Crystal record: TiNb3Se8 (P-3m1)

This crystal was derived from TiS2 (P-3m1) by replacing 75% of the Ti by Nb in an ordered pattern, then replacing S by Se.

We optimised the atoms and lattice with plane-wave r2SCAN+D3(BJ) in VASP, keeping the symmetry. We then ran the hybrid HSE06+D3(BJ) (VASP) on the result. For comparison we relaxed it with rev-vdW-DF2 (VASP) and LDA (GPAW).

Computing times, on virtual CPUs of a shared Intel Xeon server
Method | k-points | One run
r2SCAN+D3(BJ) (VASP) | 6×6×6 | not given
rev-vdW-DF2 (VASP) | 6×6×6 | not given
LDA (GPAW) | 6×6×6 | 2.5 min on 8 CPUs
rMS-RPBEl (VASP) | 6×6×6 | not given
r2SCAN+rVV10 (VASP) | 6×6×6 | not given
HSE06+D3(BJ) (VASP) | 6×6×6 | not given
One run is the wall time to compute the 12-atom cell from scratch, at fixed geometry with those k-points, plus any analysis of its bands, orbitals and charges, which differs between methods. HSE06+D3(BJ) (VASP) takes its exact exchange from every second k-point along each axis.

Optical values are for the mean permittivity over polarisations, from direct transitions, broadened by 0.1 eV or more, and lack excitons, local fields and phonons. They have a k-mesh of their own (8×8×8), which can leave them a few per cent off. Free electrons have Gaussian fillings of 0.2 eV here, and an assumed damping of 0.1 eV. In tests on known metals, the reflectance of orange or red light was typically 5 points off, but up to 30 in coloured ones such as copper and gold. In tests on known crystals, the index and extinction at 193 nm were typically 0.1 off, and at times 0.6. HSE06+D3(BJ) tends to make a metal's bands too wide and its moments too large, so a GGA is often nearer to measurement. The density of states is a broadened average over interpolated bands, and can be 20% or more from the value at the Fermi level itself.

data_TiNb3Se8
_symmetry_space_group_name_H-M 'P-3m1'
_symmetry_Int_Tables_number 164
_cell_length_a 6.995
_cell_length_b 6.995
_cell_length_c 6.207
_cell_angle_alpha 90
_cell_angle_beta 90
_cell_angle_gamma 120
loop_
_atom_site_label
_atom_site_fract_x
_atom_site_fract_y
_atom_site_fract_z
Se1 0.1643 0.3287 0.2586
Se2 0.6667 0.3333 0.2649
Nb1 0 0.5 0
Ti1 0 0 0

Property | r2SCAN+D3(BJ) | HSE06+D3(BJ) | rev-vdW-DF2 | LDA
Formation energy (eV/atom) | −1.038 | n/a | −0.921 | −0.946
Volume per atom (Å³) | 21.92 | n/a | 21.63 | 20.10
Reflectance at 589 nm (%) | 27.1 | n/a | 27.0 | n/a
Refractive index at 589 nm | 1.86 | n/a | 2.32 | n/a
Extinction coefficient at 193 nm | 1.81 | n/a | 1.78 | n/a
Density of states within 0.4 eV of E_F (states/eV per atom) | 0.52 | 0.38 | 0.54 | 0.52

It has no band gap in r2SCAN+D3(BJ), and the states at the Fermi level are mainly Nb d and Se p. It has none in HSE06+D3(BJ) either. The tight-binding model GFN1-xTB has no result, as it failed a test of convergence.